Relaxed structures: Ga3AlN3P

The amount of As in Ga3AlN3P was varied, by putting it in place of one N atom in cells of 32 and 16 atoms. In each cell the atoms and the lattice relaxed.

Ga3AlN3P (R3m), relaxed in PBEsol+D3(BJ) (GPAW):
{"group": "R3m", "cell": {"a": 6.672, "c": 8.243}, "sites": [["Al", "3a", 0, 0, 0.0249], ["Ga", "9b", 0.0256, 0.5128, 0.9925], ["N", "9b", 0.0098, 0.5049, 0.7477], ["P", "3a", 0, 0, 0.7546]]}

Ga3AlN3P (R3m), relaxed in r2SCAN+SOC (our DFT code):
{"group": "R3m", "cell": {"a": 6.66, "c": 8.222}, "sites": [["Al", "3a", 0, 0, 0.0241], ["Ga", "9b", 0.0254, 0.5127, 0.9929], ["N", "9b", 0.0081, 0.5041, 0.7482], ["P", "3a", 0, 0, 0.7525]]}

Ga3AlN3P (R3m), relaxed in TM (VASP):
{"group": "R3m", "cell": {"a": 6.649, "c": 8.235}, "sites": [["Al", "3a", 0, 0, 0.025], ["Ga", "9b", 0.0255, 0.5128, 0.9922], ["N", "9b", 0.0091, 0.5045, 0.7483], ["P", "3a", 0, 0, 0.7536]]}

Ga3AlN3P (R3m), relaxed in HISS (our DFT code):
{"group": "R3m", "cell": {"a": 6.619, "c": 8.171}, "sites": [["Al", "3a", 0, 0, 0.0239], ["Ga", "9b", 0.0253, 0.5127, 0.9927], ["N", "9b", 0.0069, 0.5034, 0.7484], ["P", "3a", 0, 0, 0.7526]]}

Ga3AlN3P (R3m), relaxed in LDA (CP2K):
{"group": "R3m", "cell": {"a": 6.616, "c": 8.17}, "sites": [["Al", "3a", 0, 0, 0.0245], ["Ga", "9b", 0.0252, 0.5126, 0.9927], ["N", "9b", 0.0083, 0.5041, 0.7481], ["P", "3a", 0, 0, 0.7533]]}

As substituting for N in Ga3AlN3P (R3m), 8.33% As, relaxed in r2SCAN (our DFT code):
32
Lattice="-6.7583 3.9019 -2.7929 -6.7566 -3.915 2.7706 0.0121 7.8089 2.7706" pbc="T T T"
Al -6.744 3.894 -2.597
N -5.118 2.955 -2.107
Ga -8.258 2.689 -0.208
Ga -6.458 5.807 -0.208
Ga -5.18 2.991 -0.094
Al -6.744 -0.062 0.199
Al -3.318 5.872 0.199
As -8.457 4.882 0.645
N -5.106 -0.956 0.673
N -6.706 1.804 0.661
P -10.144 1.926 0.7
P -3.383 1.953 0.684
N -4.915 4.905 0.661
N -1.725 4.899 0.673
P -6.74 7.822 0.7
N -8.409 -0.925 0.754
N -3.403 7.745 0.754
Ga -5.16 -0.881 2.672
Ga -6.821 1.795 2.688
Ga -1.818 4.909 2.672
Ga -11.704 4.965 2.716
Ga -4.965 5.01 2.688
Ga -10.152 7.654 2.716
Ga -8.299 -0.89 2.758
Ga -3.379 7.632 2.758
Al -3.699 2.136 2.905
Ga -8.609 4.97 3.01
N -6.689 -1.982 3.376
N -5.134 1.005 3.446
N -3.437 3.944 3.446
N -1.628 6.784 3.376
P -6.724 3.882 3.495

As substituting for N in Ga3AlN3P (R3m), 8.33% As, relaxed in PBEsol (our DFT code):
32
Lattice="-6.7542 3.8996 -2.7883 -6.7526 -3.9096 2.7703 0.0095 7.8028 2.7703" pbc="T T T"
Al -6.74 3.892 -2.591
N -5.112 2.951 -2.104
Ga -8.246 2.681 -0.214
Ga -6.445 5.8 -0.214
Ga -5.175 2.988 -0.093
Al -6.741 -0.065 0.205
Al -3.314 5.871 0.205
As -8.454 4.881 0.646
N -5.099 -0.955 0.673
N -6.697 1.806 0.662
P -10.136 1.934 0.706
P -3.377 1.95 0.694
N -4.913 4.896 0.662
N -1.723 4.893 0.673
P -6.744 7.811 0.706
N -8.411 -0.921 0.758
N -3.408 7.745 0.758
Ga -5.157 -0.874 2.668
Ga -6.821 1.793 2.685
Ga -1.822 4.903 2.668
Ga -11.7 4.963 2.72
Ga -4.963 5.011 2.685
Ga -10.148 7.651 2.72
Ga -8.292 -0.886 2.761
Ga -3.379 7.624 2.761
Al -3.711 2.143 2.913
Ga -8.611 4.971 3.017
N -6.684 -1.975 3.37
N -5.141 1 3.45
N -3.436 3.952 3.45
N -1.631 6.776 3.37
P -6.72 3.88 3.492

As substituting for N in Ga3AlN3P (R3m), 8.33% As, relaxed in PBEsol+D3(BJ) (GPAW):
32
Lattice="-6.7628 3.9045 -2.7978 -6.7597 -3.9153 2.775 0.0109 7.8117 2.775" pbc="T T T"
Al -6.748 3.896 -2.599
N -5.129 2.961 -2.115
Ga -8.254 2.686 -0.218
Ga -6.454 5.805 -0.218
Ga -5.183 2.992 -0.095
Al -6.75 -0.065 0.206
Al -3.319 5.878 0.206
As -8.472 4.891 0.639
N -8.413 -0.909 0.75
N -5.116 -0.948 0.669
N -6.694 1.798 0.658
P -10.149 1.938 0.721
P -3.38 1.951 0.709
N -4.904 4.898 0.658
N -1.738 4.905 0.669
N -3.419 7.74 0.75
P -6.753 7.82 0.721
Ga -5.161 -0.873 2.673
Ga -6.829 1.795 2.684
Ga -1.825 4.906 2.673
Ga -11.71 4.966 2.719
Ga -4.97 5.017 2.684
Ga -10.156 7.659 2.719
Ga -8.299 -0.89 2.763
Ga -3.378 7.632 2.763
Al -3.718 2.146 2.921
Ga -8.619 4.976 3.011
N -6.692 -1.995 3.366
N -1.619 6.793 3.366
N -5.137 1.005 3.46
P -6.725 3.883 3.51
N -3.439 3.946 3.46

As substituting for N in Ga3AlN3P (R3m), 8.33% As, relaxed in r2SCAN+SOC (our DFT code):
32
Lattice="-6.7581 3.9018 -2.7927 -6.7563 -3.9145 2.7706 0.0119 7.8084 2.7706" pbc="T T T"
Al -6.744 3.894 -2.597
N -5.118 2.955 -2.107
Ga -8.258 2.689 -0.208
Ga -6.457 5.807 -0.208
Ga -5.18 2.991 -0.094
Al -6.744 -0.062 0.199
Al -3.318 5.871 0.199
As -8.456 4.882 0.646
N -5.105 -0.956 0.673
N -6.705 1.804 0.661
P -10.144 1.926 0.7
P -3.383 1.953 0.684
N -4.915 4.905 0.661
N -1.725 4.899 0.673
P -6.74 7.822 0.7
N -8.409 -0.925 0.754
N -3.403 7.745 0.754
Ga -5.16 -0.88 2.672
Ga -6.821 1.795 2.688
Ga -1.818 4.909 2.672
Ga -11.704 4.965 2.716
Ga -4.965 5.009 2.688
Ga -10.152 7.653 2.716
Ga -8.298 -0.889 2.758
Ga -3.379 7.631 2.758
Al -3.699 2.136 2.905
Ga -8.609 4.97 3.01
N -6.689 -1.982 3.376
N -5.134 1.005 3.446
N -3.437 3.944 3.446
N -1.628 6.783 3.376
P -6.724 3.882 3.495

As substituting for N in Ga3AlN3P (R3m), 8.33% As, relaxed in HISS (our DFT code):
32
Lattice="-6.7163 3.8777 -2.7809 -6.7119 -3.8908 2.7518 0.0136 7.7581 2.7518" pbc="T T T"
Al -6.699 3.868 -2.588
N -5.077 2.931 -2.093
Ga -8.206 2.672 -0.216
Ga -6.417 5.771 -0.216
Ga -5.143 2.969 -0.097
Al -6.702 -0.062 0.191
Al -3.297 5.835 0.191
N -6.663 1.8 0.65
As -8.398 4.849 0.646
N -4.89 4.871 0.65
N -5.069 -0.953 0.666
N -8.364 -0.922 0.748
P -10.08 1.915 0.688
P -3.36 1.94 0.681
N -1.709 4.866 0.666
N -3.383 7.704 0.748
P -6.699 7.772 0.688
Ga -8.245 -0.886 2.738
Ga -5.126 -0.873 2.651
Ga -6.775 1.785 2.665
Ga -11.628 4.931 2.692
Ga -1.807 4.876 2.651
Ga -4.933 4.975 2.665
Ga -10.084 7.605 2.692
Ga -3.355 7.583 2.738
Al -3.671 2.12 2.886
Ga -8.546 4.934 2.991
N -6.643 -1.961 3.354
N -5.104 0.995 3.423
N -3.414 3.923 3.423
N -1.624 6.734 3.354
P -6.675 3.854 3.477

As substituting for N in Ga3AlN3P (R3m), 8.33% As, relaxed in HSE06 (VASP):
32
Lattice="-6.7568 3.9011 -2.801 -6.7516 -3.9153 2.7683 0.0149 7.8047 2.7683" pbc="T T T"
Al -6.74 3.891 -2.608
N -5.114 2.953 -2.11
Ga -8.254 2.685 -0.219
Ga -6.453 5.806 -0.219
Ga -5.172 2.986 -0.101
Al -6.742 -0.064 0.192
Al -3.315 5.871 0.192
As -8.452 4.88 0.645
N -5.103 -0.957 0.669
N -6.702 1.804 0.652
P -10.14 1.927 0.695
P -3.381 1.952 0.686
N -4.913 4.902 0.652
N -1.723 4.898 0.669
P -6.739 7.817 0.695
N -8.407 -0.926 0.75
N -3.402 7.744 0.75
Ga -5.154 -0.881 2.666
Ga -6.816 1.796 2.68
Ga -1.815 4.904 2.666
Ga -11.7 4.959 2.705
Ga -4.964 5.005 2.68
Ga -10.144 7.653 2.705
Ga -8.295 -0.893 2.753
Ga -3.374 7.63 2.753
Al -3.694 2.133 2.902
Ga -8.595 4.963 3.007
N -6.682 -1.98 3.373
N -5.131 1.002 3.442
N -3.434 3.943 3.442
N -1.626 6.777 3.373
P -6.714 3.876 3.498

As substituting for N in Ga3AlN3P (R3m), 8.33% As, relaxed in LDA (CP2K):
32
Lattice="-6.7118 3.8751 -2.7685 -6.7121 -3.8851 2.755 0.0086 7.7553 2.755" pbc="T T T"
Al -6.697 3.867 -2.574
N -5.083 2.935 -2.09
Ga -8.199 2.668 -0.205
Ga -6.41 5.767 -0.205
Ga -5.142 2.969 -0.09
Al -6.699 -0.062 0.206
Al -3.296 5.832 0.206
As -8.406 4.853 0.64
N -5.072 -0.947 0.67
N -6.655 1.792 0.66
P -10.073 1.921 0.71
P -3.356 1.938 0.696
N -4.88 4.868 0.66
N -1.716 4.865 0.67
P -6.7 7.764 0.71
N -8.356 -0.913 0.753
N -3.387 7.693 0.753
Ga -8.244 -0.881 2.745
Ga -5.123 -0.87 2.654
Ga -6.78 1.786 2.672
Ga -11.631 4.933 2.708
Ga -1.808 4.872 2.654
Ga -4.936 4.978 2.672
Ga -10.088 7.606 2.708
Ga -3.359 7.58 2.745
Al -3.686 2.128 2.896
Ga -8.557 4.94 2.995
N -6.644 -1.966 3.352
N -5.104 0.999 3.43
N -3.417 3.921 3.43
N -1.619 6.737 3.352
P -6.683 3.858 3.477

As substituting for N in Ga3AlN3P (R3m), 16.7% As, relaxed in r2SCAN (our DFT code):
16
Lattice="-6.879 -0.0079 -0.0192 3.4327 -5.9614 0.0192 -3.426 -2.0015 5.6427" pbc="T T T"
Ga -1.863 -2.904 0.149
Al -3.439 -5.973 0.206
N -3.424 -4.031 0.689
P 0.014 -3.987 0.734
N -5.202 -0.976 0.682
N -1.668 -0.989 0.689
Ga -3.252 -4.051 2.675
Ga -1.564 -1.128 2.675
Ga -1.842 -6.896 2.766
Al -0.236 -3.844 2.978
As -5.18 -4.968 3.498
N -1.684 -4.951 3.522
N -6.88 -2.044 3.502
P -3.437 -1.995 3.548
Ga -8.459 -4.909 5.584
Ga -6.871 -2.158 5.584

As substituting for N in Ga3AlN3P (R3m), 16.7% As, relaxed in PBEsol (our DFT code):
16
Lattice="-6.8813 0.0195 0.0021 3.4575 -5.9496 -0.0021 -3.4368 -1.9692 5.6549" pbc="T T T"
Al -3.412 -5.937 0.218
Ga -1.85 -2.885 0.161
N -3.414 -3.997 0.691
P 0.038 -3.975 0.734
N -5.198 -0.952 0.694
N -1.669 -0.976 0.691
Ga -1.836 -6.847 2.75
Ga -3.234 -4.024 2.667
Ga -1.556 -1.117 2.667
Al -0.244 -3.813 2.983
As -5.18 -4.916 3.515
N -1.685 -4.926 3.523
N -6.882 -1.988 3.525
P -3.449 -1.962 3.561
Ga -8.449 -4.835 5.603
Ga -6.885 -2.126 5.603

As substituting for N in Ga3AlN3P (R3m), 16.7% As, relaxed in PBEsol+D3(BJ) (GPAW):
16
Lattice="-6.8814 0.0281 -0.0065 3.465 -5.9454 0.0065 -3.4273 -1.9662 5.6671" pbc="T T T"
Al -3.404 -5.925 0.215
Ga -1.838 -2.884 0.162
N -3.421 -4.002 0.677
N -1.661 -0.954 0.677
N -5.207 -0.939 0.685
P 0.047 -3.972 0.764
Ga -3.226 -4.021 2.666
Ga -1.547 -1.113 2.666
Ga -1.827 -6.835 2.755
Al -0.237 -3.808 3
As -5.18 -4.899 3.528
N -1.666 -4.924 3.54
N -6.867 -1.984 3.534
P -3.447 -1.955 3.578
Ga -8.435 -4.824 5.609
Ga -6.872 -2.118 5.609

As substituting for N in Ga3AlN3P (R3m), 16.7% As, relaxed in r2SCAN+SOC (our DFT code):
16
Lattice="-6.8795 -0.006 -0.0177 3.4345 -5.9609 0.0177 -3.427 -1.9994 5.6437" pbc="T T T"
Ga -1.862 -2.903 0.15
Al -3.438 -5.971 0.206
N -3.423 -4.029 0.689
P 0.015 -3.987 0.733
N -5.202 -0.975 0.683
N -1.668 -0.988 0.689
Ga -3.251 -4.049 2.674
Ga -1.564 -1.127 2.674
Ga -1.842 -6.893 2.765
Al -0.235 -3.842 2.978
As -5.18 -4.965 3.499
N -1.683 -4.948 3.522
N -6.881 -2.041 3.504
P -3.438 -1.993 3.549
Ga -8.46 -4.904 5.586
Ga -6.873 -2.156 5.586

As substituting for N in Ga3AlN3P (R3m), 16.7% As, relaxed in HISS (our DFT code):
16
Lattice="-6.8308 -0.0246 -0.0388 3.3941 -5.9279 0.0388 -3.3906 -2.0107 5.5937" pbc="T T T"
Ga -1.864 -2.892 0.13
Al -3.431 -5.956 0.199
N -3.41 -4.017 0.681
P -0.013 -3.961 0.728
N -5.155 -0.992 0.671
N -1.662 -0.991 0.681
Ga -3.234 -4.047 2.658
Ga -1.549 -1.128 2.658
Ga -1.823 -6.884 2.763
Al -0.234 -3.833 2.952
As -5.151 -4.962 3.448
N -1.672 -4.945 3.503
N -6.821 -2.056 3.464
P -3.394 -2.009 3.517
Ga -8.403 -4.93 5.532
Ga -6.806 -2.162 5.532

As substituting for N in Ga3AlN3P (R3m), 16.7% As, relaxed in LDA (CP2K):
16
Lattice="-6.8397 0.023 0.0013 3.4398 -5.9119 -0.0013 -3.4143 -1.9547 5.6231" pbc="T T T"
Al -3.389 -5.895 0.216
Ga -1.829 -2.87 0.155
N -3.39 -3.97 0.687
P 0.041 -3.95 0.737
N -1.657 -0.968 0.687
N -5.17 -0.941 0.689
Ga -1.82 -6.801 2.735
Ga -3.215 -3.992 2.654
Ga -1.551 -1.109 2.654
Al -0.236 -3.789 2.965
As -5.151 -4.878 3.493
N -1.668 -4.887 3.502
N -6.841 -1.977 3.503
P -3.429 -1.946 3.546
Ga -8.396 -4.801 5.571
Ga -6.84 -2.106 5.571
